Relaxed structures: Sr2TiSnO6

Shear strain was applied to Sr2TiSnO6 between [001] and [100]. The strain is the decrease of the right angle between them, in hundredths of a radian. Indices refer to the conventional cell of the ordered crystal (P4/mmm). On the cubic axes of the simpler crystal in which Ti and Sn aren't told apart, [001] is of the type <100> and [100] is of the type <110>. Only the atoms relaxed in the strained cells.

Sr2TiSnO6 (P4/mmm), unstable to distortion according to a learned potential, relaxed in PBEsol (GPAW):
{"group": "P4/mmm", "cell": {"a": 5.619, "c": 3.989}, "sites": [["O", "1b", 0, 0, 0.5], ["O", "1d", 0.5, 0.5, 0.5], ["O", "4j", 0.2441, 0.2441, 0], ["Sn", "1c", 0.5, 0.5, 0], ["Sr", "2e", 0, 0.5, 0.5], ["Ti", "1a", 0, 0, 0]]}

Sr2TiSnO6 (P4/mmm), unstable to distortion according to a learned potential, relaxed in TPSS (VASP):
{"group": "P4/mmm", "cell": {"a": 5.665, "c": 4.019}, "sites": [["O", "1b", 0, 0, 0.5], ["O", "1d", 0.5, 0.5, 0.5], ["O", "4j", 0.2441, 0.2441, 0], ["Sn", "1c", 0.5, 0.5, 0], ["Sr", "2e", 0, 0.5, 0.5], ["Ti", "1a", 0, 0, 0]]}

Sr2TiSnO6 (P4/mmm), +1.12% shear strain between [001] and [100], relaxed in PBEsol (GPAW):
{"group": "P2/m", "cell": {"a": 3.99, "b": 5.619, "c": 5.619, "beta": 90.64}, "sites": [["O", "1e", 0.5, 0.5, 0], ["O", "1g", 0.5, 0, 0.5], ["O", "4o", 0.0005, 0.2441, 0.7441], ["Sn", "1b", 0, 0.5, 0], ["Sr", "1d", 0.5, 0, 0], ["Sr", "1h", 0.5, 0.5, 0.5], ["Ti", "1c", 0, 0, 0.5]]}

Sr2TiSnO6 (P4/mmm), +2.25% shear strain between [001] and [100], relaxed in PBEsol (GPAW):
{"group": "P2/m", "cell": {"a": 3.99, "b": 5.619, "c": 5.62, "beta": 91.29}, "sites": [["O", "1e", 0.5, 0.5, 0], ["O", "1g", 0.5, 0, 0.5], ["O", "4o", 0.0011, 0.2441, 0.7441], ["Sn", "1b", 0, 0.5, 0], ["Sr", "1d", 0.5, 0, 0], ["Sr", "1h", 0.5, 0.5, 0.5], ["Ti", "1c", 0, 0, 0.5]]}

Sr2TiSnO6 (P4/mmm), +3.38% shear strain between [001] and [100], relaxed in PBEsol (GPAW):
{"group": "P2/m", "cell": {"a": 3.99, "b": 5.619, "c": 5.62, "beta": 91.94}, "sites": [["O", "1e", 0.5, 0.5, 0], ["O", "1g", 0.5, 0, 0.5], ["O", "4o", 0.0016, 0.2441, 0.7441], ["Sn", "1b", 0, 0.5, 0], ["Sr", "1d", 0.5, 0, 0], ["Sr", "1h", 0.5, 0.5, 0.5], ["Ti", "1c", 0, 0, 0.5]]}

Sr2TiSnO6 (P4/mmm), +3.38% shear strain between [001] and [100], relaxed in TPSS (VASP):
{"group": "P2/m", "cell": {"a": 4.02, "b": 5.665, "c": 5.666, "beta": 91.94}, "sites": [["O", "1e", 0.5, 0.5, 0], ["O", "1g", 0.5, 0, 0.5], ["O", "4o", 0.0016, 0.2442, 0.7441], ["Sn", "1b", 0, 0.5, 0], ["Sr", "1d", 0.5, 0, 0], ["Sr", "1h", 0.5, 0.5, 0.5], ["Ti", "1c", 0, 0, 0.5]]}
